Relaxed structures: Al2AsSb

In Al2AsSb, every Al atom was replaced by Ga or In. Each began in the structure of Al2AsSb, and the atoms and the lattice relaxed within its symmetry.

Al2AsSb (R3m), relaxed in PBEsol (VASP):
{"group": "R3m", "cell": {"a": 4.188, "c": 20.576}, "sites": [["Al", "3a", 0, 0, 0.5057], ["Al", "3a", 0, 0, 0.9947], ["As", "3a", 0, 0, 0.6255], ["Sb", "3a", 0, 0, 0.1241]]}

Ga2AsSb (R3m), held on the lattice of Al2AsSb, relaxed in PBEsol (VASP):
{"group": "R3m", "cell": {"a": 4.189, "c": 20.567}, "sites": [["As", "3a", 0, 0, 0.3752], ["Ga", "3a", 0, 0, 0.0047], ["Ga", "3a", 0, 0, 0.4949], ["Sb", "3a", 0, 0, 0.8752]]}
